Relaxed structures: GeSi3

Films of GeSi3 with (001) faces were cut to different thicknesses. Hydrogen caps every broken bond. Indices refer to the conventional cell of the ordered crystal (P2/m). On the hexagonal axes of the simpler crystal in which Si and Ge aren't told apart, (001) is of the type {10-10}. The in-plane lattice was held at the bulk's, and all atoms relaxed.

GeSi3 (P2/m), relaxed in PBE (GPAW):
{"group": "P2/m", "cell": {"a": 6.445, "b": 3.906, "c": 6.753, "beta": 90.02}, "sites": [["Ge", "2m", 0.4341, 0, 0.3285], ["Si", "2m", 0.0558, 0, 0.3321], ["Si", "2n", 0.0647, 0.5, 0.8345], ["Si", "2n", 0.4347, 0.5, 0.838]]}

The (001) surface of GeSi3 (P2/m), 6.8 Å film, hydrogen-capped, relaxed in PBE (GPAW):
12
Lattice="6.4452 0 0 0 3.9058 0 0 0 20.3659" pbc="T T F"
H 3.162 0 6.481
H 0.112 0 6.573
Ge 3.649 0 7.969
Si 6.072 0 7.999
Si 0.418 1.953 9.078
Si 2.797 1.953 9.084
Si 3.643 1.953 11.282
Si 6.022 1.953 11.288
Si 0.368 0 12.367
Ge 2.791 0 12.397
H 6.328 0 13.793
H 3.278 0 13.885

The (001) surface of GeSi3 (P2/m), 13.5 Å film, hydrogen-capped, relaxed in PBE (GPAW):
20
Lattice="6.4452 0 0 0 3.9058 0 0 0 27.1188" pbc="T T F"
H 3.183 0 6.453
H 0.131 0 6.603
Ge 3.645 0 7.949
Si 6.068 0 8.022
Si 0.414 1.953 9.103
Si 2.792 1.953 9.062
Si 3.636 1.953 11.26
Si 6.022 1.953 11.321
Si 0.355 0 12.432
Ge 2.793 0 12.397
Ge 3.644 0 14.722
Si 6.083 0 14.687
Si 0.416 1.953 15.798
Si 2.801 1.953 15.859
Si 6.023 1.953 18.015
Si 3.645 1.953 18.057
Si 0.369 0 19.097
Ge 2.792 0 19.17
H 6.307 0 20.515
H 3.254 0 20.666

The (001) surface of GeSi3 (P2/m), 20.3 Å film, hydrogen-capped, relaxed in PBE (GPAW):
28
Lattice="6.4452 0 0 0 3.9058 0 0 0 33.8718" pbc="T T F"
H 3.188 0 6.444
H 0.135 0 6.616
Ge 3.641 0 7.943
Si 6.064 0 8.031
Si 0.41 1.953 9.114
Si 2.788 1.953 9.055
Si 3.633 1.953 11.252
Si 6.018 1.953 11.332
Si 0.351 0 12.445
Ge 2.789 0 12.386
Ge 3.64 0 14.708
Si 6.079 0 14.705
Si 0.412 1.953 15.821
Si 2.796 1.953 15.839
Si 3.639 1.953 18.032
Si 6.023 1.953 18.05
Si 0.356 0 19.167
Ge 2.794 0 19.163
Si 6.084 0 21.426
Ge 3.646 0 21.486
Si 0.417 1.953 22.54
Si 2.802 1.953 22.62
Si 3.646 1.953 24.816
Si 6.024 1.953 24.758
Si 0.371 0 25.841
Ge 2.794 0 25.929
H 6.3 0 27.256
H 3.246 0 27.428
